Hexagonal Pd2AuIn from first principles

Pd2AuIn was modelled from Pd2AgIn (P-6m2; itself made from In by substitution) by replacing Ag by Au.

Method
The DFT code relaxed the cell in PBEsol, with the DFT code's soft PAW datasets, plane waves to 420 eV, Gaussian smearing of 0.1 eV. A copy was also relaxed with the machine-learned potential PET-OMat-S.

Computing times, on virtual CPUs of a shared Intel Xeon (Granite Rapids) server
Method | k-points | Work | Runs | Total CPU time
PBEsol | 15×15×5 | 4 cells of 4 atoms, relaxed, some with phonons, elastic constants, plasma energy and resistivity | 99 | 11 h
r2SCAN | 15×15×5 | 4 cells of 4 atoms, relaxed, some with phonons, plasma energy and resistivity | 46 | 15 h
PET-OMat-S | n/a | 4 cells of 4 atoms, relaxed, some with phonons and elastic constants | 75 | 3.7 min
This crystal was computed as one of a series. A total includes any relaxation, mostly from another method's geometry, and further runs for band edges, spin states, other properties or references, whose cells and meshes can differ.

The plasma energy is the unscreened one, from the bands' slopes on the Fermi surface, which was sampled on a fine grid of its own, and not on the k-mesh. It is not the plasmon's energy, which is shifted by transitions between bands. Among metals that have been measured, Drude fits to optical data mostly come within 10% of such values for simple and noble metals. They are up to about 40% lower for transition metals and their compounds, and lower still for strongly correlated ones. The mean over directions is a root mean square. Spin-orbit coupling can matter with Au: in tests on metals with 5d elements, it lowered the plasma energy by 5% typically and 17% at most. The resistivity is only the part that phonons cause in a perfect, ordered crystal, by the Boltzmann equation with harmonic phonons and no thermal expansion. In tests, half of 39 compounds measured 1.2 to 2 times PBEsol's, in part from their defects. A third measured more, carbides often several times as much, and a few somewhat less. Spin-orbit coupling is left out, and can matter with Au: in tests with Ta, W, Re, Ir and Pt, leaving it out put the resistivity 4 to 36% low. The mean over directions is the inverse of the mean conductivity, and is near a polycrystal's value.

Structure
The crystal is hexagonal (P-6m2). Its primitive cell in JSON:
{"lattice_angstrom": [[3.0064, 0.0, 0.0], [-1.5032, 2.6036, 0.0], [0.0, 0.0, 8.5663]], "species": ["Pd", "Pd", "Au", "In"], "fractional": [[0.6667, 0.3333, 0.7566], [0.6667, 0.3333, 0.2434], [0.3333, 0.6667, 0.5], [0.0, 0.0, 0.0]]}

Properties
Method | Formation energy (eV/atom) | Volume per atom (Å³) | Resistivity from phonons at 300 K (mean over directions), in μΩ cm | Drude plasma energy (mean over directions), in eV
PBEsol | −0.203 | 16.76 | 9.42 | 5.96
PET-OMat-S | −0.221 | 17.81 | n/a | n/a

It has no band gap in PBEsol, and the states at the Fermi level are mainly Pd d and In p.

Stability
At 0 K, PBEsol finds no imaginary vibration in a supercell of 72 atoms.